Relaxed structures: Hf2TaS5Se

A uniaxial stress strained Hf2TaS5Se along [1-100]. Positive strain is tensile. The atoms and the rest of the lattice relaxed, so that the only stress is the imposed one.

Hf2TaS5Se (P3m1), +1% uniaxial strain along [1-100], relaxed in PBE+D3(BJ) (VASP):
{"group": "Cm", "cell": {"a": 6.17, "b": 3.519, "c": 17.426, "beta": 90.23}, "sites": [["Hf", "2a", 0.1666, 0.5, 0.6688], ["Hf", "2a", 0.1667, 0.5, 0.0006], ["S", "2a", 0, 0, 0.0857], ["S", "2a", 0.3333, 0, 0.5833], ["S", "2a", 0.3335, 0, 0.9157], ["S", "2a", 0.3337, 0, 0.2447], ["S", "2a", 0.4997, 0.5, 0.7535], ["Se", "2a", 0.4998, 0.5, 0.421], ["Ta", "2a", 0.1667, 0.5, 0.3267]]}

Hf2TaS5Se (P3m1), +2% uniaxial strain along [1-100], relaxed in PBE+D3(BJ) (VASP):
{"group": "Cm", "cell": {"a": 6.231, "b": 3.513, "c": 17.398, "beta": 90.43}, "sites": [["Hf", "2a", 0.1664, 0.5, 0.6687], ["Hf", "2a", 0.1669, 0.5, 0.0006], ["S", "2a", 0.0001, 0, 0.0855], ["S", "2a", 0.3332, 0, 0.5835], ["S", "2a", 0.3338, 0, 0.916], ["S", "2a", 0.3341, 0, 0.2449], ["S", "2a", 0.4993, 0.5, 0.7533], ["Se", "2a", 0.4996, 0.5, 0.4208], ["Ta", "2a", 0.1667, 0.5, 0.3267]]}

Hf2TaS5Se (P3m1), +3% uniaxial strain along [1-100], relaxed in PBE+D3(BJ) (VASP):
{"group": "Cm", "cell": {"a": 6.292, "b": 3.507, "c": 17.369, "beta": 90.59}, "sites": [["Hf", "2a", 0.1663, 0.5, 0.6687], ["Hf", "2a", 0.167, 0.5, 0.0007], ["S", "2a", 0.0001, 0, 0.0853], ["S", "2a", 0.3331, 0, 0.5838], ["S", "2a", 0.3342, 0, 0.9162], ["S", "2a", 0.3344, 0, 0.2451], ["S", "2a", 0.4989, 0.5, 0.753], ["Se", "2a", 0.4993, 0.5, 0.4206], ["Ta", "2a", 0.1666, 0.5, 0.3266]]}

Hf2TaS5Se (P3m1), +3% uniaxial strain along [1-100], other dimensions held, relaxed in PBE+D3(BJ) (VASP):
{"group": "Cm", "cell": {"a": 6.292, "b": 3.527, "c": 17.45, "beta": 90.0}, "sites": [["Hf", "2a", 0.1651, 0.5, 0.3314], ["Hf", "2a", 0.168, 0.5, 0.9992], ["S", "2a", 0.3338, 0, 0.4157], ["S", "2a", 0.3365, 0, 0.7543], ["S", "2a", 0.337, 0, 0.0831], ["S", "2a", 0.4959, 0.5, 0.2477], ["S", "2a", 0.4991, 0.5, 0.9152], ["Se", "2a", 0.4976, 0.5, 0.58], ["Ta", "2a", 0.1669, 0.5, 0.6734]]}
